Relaxed structures: SnSeO4

In SnSeO4, one Sn atom in 4 was replaced by Fe, In or Bi. All runs used one cell of 24 atoms, in which the atoms and the lattice relaxed.

Fe substituting for Sn in SnSeO4 (Pnma), 1 in 4, spin-polarized, relaxed in PBEsol:
24
Lattice="-5.9359 0 0.0288 -0.035 -0.1601 -7.1961 -0.0009 -8.7257 -0.1944" pbc="T T T"
O -1.517 -5.493 -6.716
Se -1.514 -3.917 -6.213
Sn -4.481 -2.206 -5.865
O -2.875 -8.235 -5.784
O -0.149 -8.235 -5.798
Sn -4.478 -6.642 -5.25
O -2.855 -3.624 -5.264
O -0.164 -3.624 -5.277
Se -1.507 -8.26 -4.826
O -1.503 -6.898 -3.886
O -1.502 -0.972 -3.778
O -4.469 -1.931 -3.499
O -4.468 -7.901 -3.308
Se -4.464 -0.675 -2.421
O -5.836 -5.182 -2.272
O -3.09 -5.182 -2.285
Fe -1.493 -1.587 -1.859
Sn -1.492 -6.599 -1.573
O -5.78 -0.722 -1.368
O -3.137 -0.722 -1.381
Se -4.459 -5.072 -1.332
O -4.455 -3.647 -0.52
O -4.454 -6.42 -0.342
O -1.486 -2.725 -0.328

In substituting for Sn in SnSeO4 (Pnma), 1 in 4, spin-polarized, relaxed in PBEsol:
24
Lattice="-5.7458 0 0.0279 -0.0357 -0.0454 -7.3477 -0.0003 -8.6837 -0.055" pbc="T T T"
O -1.471 -2.503 -7.188
O -1.47 -5.27 -6.849
Se -1.466 -3.79 -6.131
O -2.823 -8.006 -5.889
O -0.107 -8.006 -5.902
Sn -4.338 -2.096 -5.783
Sn -4.335 -6.447 -5.281
O -2.82 -3.647 -5.161
O -0.104 -3.647 -5.174
Se -1.46 -8.132 -4.926
O -1.457 -0.932 -4.146
O -1.455 -6.827 -3.893
O -4.326 -1.936 -3.47
O -4.325 -7.838 -3.255
Se -4.321 -0.621 -2.451
O -5.692 -5.029 -2.196
O -2.948 -5.029 -2.209
In -1.447 -2.222 -2.083
Sn -1.444 -6.611 -1.588
O -5.671 -0.725 -1.474
O -2.963 -0.725 -1.487
Se -4.316 -4.936 -1.246
O -4.312 -3.496 -0.457
O -4.311 -6.278 -0.257

Bi substituting for Sn in SnSeO4 (Pnma), 1 in 4, relaxed in PBEsol:
24
Lattice="-5.9769 0 0.029 -0.0351 -0.1223 -7.2136 -0.0007 -8.4384 -0.1515" pbc="T T T"
O -1.529 -2.575 -7.157
O -1.526 -5.295 -6.567
O -2.878 -7.798 -5.977
O -0.169 -7.798 -5.99
Se -1.523 -3.764 -5.979
Sn -4.511 -2.077 -5.726
Sn -4.509 -6.344 -5.503
Se -1.518 -7.885 -4.988
O -2.859 -3.511 -5.014
O -0.179 -3.511 -5.027
O -1.514 -0.943 -4.159
O -1.513 -6.63 -3.914
O -4.499 -7.805 -3.407
O -4.499 -2.149 -3.371
Se -4.494 -0.774 -2.406
Bi -1.505 -2.54 -2.205
O -2.699 -4.553 -1.971
O -0.309 -4.553 -1.982
Sn -1.502 -6.351 -1.519
O -5.858 -0.896 -1.454
O -3.121 -0.896 -1.467
Se -4.49 -4.611 -1.428
O -4.485 -6.082 -0.564
O -4.484 -3.387 -0.289
